Relaxed structures: YLuB4C4

One point defect at a time was put into YLuB4C4: C vacancy; Y-on-Lu antisite; C interstitial. The perfect cell has 40 atoms. Its lattice was held, and the atoms relaxed.

A neutral C vacancy in YLuB4C4 (P4/m), 40-atom cell, relaxed in r2SCAN:
39
Lattice="5.3181 5.3181 0 5.3181 -5.3181 0 0 -5.3181 -7.0381" pbc="T T T"
B 3.262 -6.061 -5.357
B 5.977 -2.008 -5.431
C 4.408 -1.805 -5.366
B 6.074 -7.254 -5.314
C 4.451 -7.069 -5.303
C 7.129 -6.175 -5.284
B 2.004 -4.734 -5.347
B 7.273 -4.594 -5.285
C 8.863 -4.43 -5.284
C 6.179 -3.56 -5.323
C 0.972 -3.541 -5.308
B 9.948 -3.364 -5.299
C 7.06 -0.945 -5.264
B 3.375 -0.71 -5.291
B 4.731 -3.224 -4.818
Y 5.294 -5.296 -3.532
Lu 2.69 -2.661 -3.521
Lu 7.981 -2.66 -3.537
Y 5.335 -0.008 -3.536
B 7.255 -4.588 -1.784
C 6.188 -3.513 -1.759
B 0.727 -1.939 -1.752
C 4.452 -1.795 -1.757
C 9.765 -1.799 -1.771
C 1.796 -0.867 -1.793
C 7.118 -0.863 -1.76
B 3.377 -0.727 -1.782
B 8.698 -0.722 -1.762
B 7.258 0.733 -1.761
C 3.516 0.868 -1.771
C 6.182 1.799 -1.768
B 4.587 1.941 -1.761
C 3.521 -4.446 -1.735
B 4.589 -3.376 -1.747
B 6.042 -1.937 -1.743
Lu 7.937 -2.616 -0.057
Y 0.003 -0.01 -0.009
Y 5.32 -0.015 -0.032
Lu 7.965 2.644 -0.008

A neutral C vacancy in YLuB4C4 (P4/m), 40-atom cell, relaxed in PBEsol:
39
Lattice="5.3142 5.3142 0 5.3142 -5.3142 0 0 -5.3142 -6.8861" pbc="T T T"
B 5.975 -2.002 -5.31
B 6.062 -7.253 -5.201
C 4.445 -7.066 -5.192
C 7.119 -6.174 -5.174
B 3.268 -6.055 -5.225
B 2.002 -4.72 -5.217
B 7.269 -4.594 -5.171
C 8.857 -4.428 -5.171
C 6.177 -3.557 -5.204
C 0.969 -3.54 -5.195
B 9.944 -3.362 -5.181
C 4.404 -1.804 -5.242
B 3.369 -0.708 -5.179
C 7.059 -0.936 -5.146
B 4.725 -3.228 -4.72
Y 5.297 -5.308 -3.453
Lu 7.975 -2.659 -3.463
Y 5.328 -0.006 -3.46
Lu 2.671 -2.652 -3.442
B 7.251 -4.586 -1.741
C 3.518 -4.443 -1.694
C 6.184 -3.512 -1.737
B 4.587 -3.373 -1.745
B 0.724 -1.939 -1.711
B 6.035 -1.938 -1.717
C 4.448 -1.792 -1.734
C 9.757 -1.795 -1.733
C 1.795 -0.866 -1.749
C 7.111 -0.864 -1.715
B 3.374 -0.724 -1.736
B 8.69 -0.719 -1.721
B 7.255 0.73 -1.72
C 3.515 0.869 -1.716
C 6.18 1.796 -1.731
B 4.587 1.942 -1.726
Lu 7.932 -2.613 -0.059
Y 5.314 -5.318 -0.011
Y 5.321 -0.016 -0.035
Lu 7.967 2.639 -0.009

A neutral Y-on-Lu antisite in YLuB4C4 (P4/m), 40-atom cell, relaxed in r2SCAN:
{"group": "I4/m", "cell": {"a": 7.521, "c": 14.076}, "sites": [["B", "16i", 0.1137, 0.2492, 0.1254], ["B", "16i", 0.1141, 0.2496, 0.3737], ["C", "16i", 0.0876, 0.751, 0.1253], ["C", "16i", 0.0876, 0.7501, 0.3736], ["Lu", "2a", 0, 0, 0], ["Lu", "4e", 0, 0, 0.2498], ["Y", "2b", 0, 0, 0.5], ["Y", "4c", 0, 0.5, 0], ["Y", "4d", 0, 0.5, 0.25]]}

A neutral Y-on-Lu antisite in YLuB4C4 (P4/m), 40-atom cell, relaxed in PBEsol:
{"group": "I4/m", "cell": {"a": 7.515, "c": 13.772}, "sites": [["B", "16i", 0.1139, 0.2493, 0.1254], ["B", "16i", 0.1144, 0.2496, 0.3737], ["C", "16i", 0.0874, 0.7501, 0.3737], ["C", "16i", 0.0874, 0.751, 0.1252], ["Lu", "2a", 0, 0, 0], ["Lu", "4e", 0, 0, 0.2498], ["Y", "2b", 0, 0, 0.5], ["Y", "4c", 0, 0.5, 0], ["Y", "4d", 0, 0.5, 0.25]]}

A neutral C interstitial in YLuB4C4 (P4/m), 40-atom cell, relaxed in r2SCAN:
41
Lattice="5.3181 5.3181 0 5.3181 -5.3181 0 0 -5.3181 -7.0381" pbc="T T T"
Lu 2.706 -7.931 -7.002
Y 5.281 -5.356 -7.004
B 1.935 -4.587 -5.365
C 0.871 -3.525 -5.417
C 4.455 -1.804 -5.352
B 6.049 -7.266 -5.339
C 4.455 -7.122 -5.267
C 7.116 -6.189 -5.287
B 3.377 -6.044 -5.295
B 7.254 -4.587 -5.254
C 3.518 -4.447 -5.319
C 8.836 -4.447 -5.3
B 4.597 -3.382 -5.275
B 9.915 -3.382 -5.345
B 6.049 -1.948 -5.28
C 7.116 -0.871 -5.333
B 3.377 -0.725 -5.325
C 6.189 -3.525 -5.202
Lu 2.706 -2.613 -3.617
Y 5.281 -0.038 -3.615
Y 5.289 -5.312 -3.524
Lu 7.969 -2.621 -3.529
C 6.122 1.896 -2.561
B 7.269 -4.581 -1.791
C 3.472 -4.4 -1.791
C 6.188 -3.502 -1.791
B 4.579 -3.36 -1.791
B 0.73 -1.952 -1.791
B 6.037 -1.911 -1.791
C 4.446 -1.786 -1.791
C 9.732 -1.761 -1.791
C 1.812 -0.852 -1.791
C 7.072 -0.8 -1.791
B 3.373 -0.711 -1.791
B 8.652 -0.675 -1.791
B 7.16 0.848 -1.791
C 3.535 0.864 -1.791
B 4.631 1.95 -1.791
C 6.122 1.896 -1.02
Y 5.289 -5.312 -0.057
Lu 7.969 -2.621 -0.053

A neutral C interstitial in YLuB4C4 (P4/m), 40-atom cell, relaxed in PBEsol:
41
Lattice="5.3142 5.3142 0 5.3142 -5.3142 0 0 -5.3142 -6.8861" pbc="T T T"
Lu 2.712 -7.925 -6.853
Y 5.278 -5.358 -6.854
B 1.936 -4.586 -5.252
C 0.871 -3.524 -5.299
B 6.044 -7.263 -5.218
C 7.11 -6.186 -5.168
B 3.374 -6.037 -5.179
C 3.517 -4.443 -5.208
C 8.832 -4.443 -5.182
B 4.596 -3.378 -5.166
B 9.911 -3.378 -5.224
B 6.044 -1.949 -5.172
C 4.451 -1.802 -5.24
C 7.11 -0.871 -5.222
B 3.374 -0.722 -5.211
C 4.451 -7.116 -5.15
B 7.25 -4.586 -5.138
C 6.185 -3.524 -5.091
Lu 2.712 -2.611 -3.537
Lu 7.966 -2.62 -3.453
Y 5.278 -0.044 -3.536
Y 5.286 -5.309 -3.448
C 6.112 1.899 -2.518
B 7.264 -4.58 -1.752
C 3.468 -4.394 -1.752
C 6.184 -3.501 -1.752
B 4.579 -3.358 -1.752
B 0.725 -1.945 -1.752
B 6.032 -1.913 -1.752
C 4.442 -1.785 -1.752
C 9.723 -1.758 -1.752
C 1.81 -0.853 -1.752
C 7.065 -0.798 -1.752
B 3.37 -0.709 -1.752
B 8.643 -0.672 -1.752
B 7.151 0.849 -1.752
C 3.532 0.863 -1.752
B 4.621 1.95 -1.752
C 6.112 1.899 -0.986
Y 5.286 -5.309 -0.056
Lu 7.966 -2.62 -0.051
